Crystal record: AuBi2F8 (C2/m)

AuBi2F8 was modelled from AgBi2F8 (C2/m) by replacing Ag by Au.

The geometry is from PBEsol (GPAW, 600 eV cutoff) under symmetry constraints.

Computing times, on virtual CPUs of a shared Intel Xeon server
Method | k-points | One run
PBEsol (GPAW) | 8×5×8 | 3.2 min on 8 CPUs
r2SCAN (VASP) | 8×5×8 | not given
MS-B86bl (VASP) | 8×5×8 | not given
One run is the wall time to compute the 11-atom cell from scratch, at fixed geometry with those k-points, plus any analysis of its bands, orbitals and charges, which differs between methods.

The density of states is a broadened average over interpolated bands, and can be 20% or more from the value at the Fermi level itself.

The crystal is monoclinic (C2/m). Its primitive cell in extended XYZ format, in Å:
11
Lattice="0 3.5835 0 -1.6845 0 5.712 7.6003 -1.7918 0.0138" pbc="T T T"
F 0.65 0 2.89
F 5.266 1.792 2.836
F 1.128 0 5.564
F 4.788 1.792 0.162
F 3.224 0 3.785
F 2.692 1.792 1.941
F 6.794 0 0.922
F -0.879 1.792 4.804
Au 0 0 0
Bi 4.328 0 1.738
Bi 1.588 1.792 3.988

Property | PBEsol
Formation energy (eV/atom) | −1.921
Volume per atom (Å³) | 14.15
Density of states within 0.4 eV of E_F (states/eV per atom) | 0.10

It has no band gap in PBEsol, and the states at the Fermi level are mainly Au d and F p. The hybrid HSE06 in the program VASP has no result, as it failed a test of convergence. The machine-learned potential SevenNet-l3i5 has no result, as it relaxes the crystal to another structure.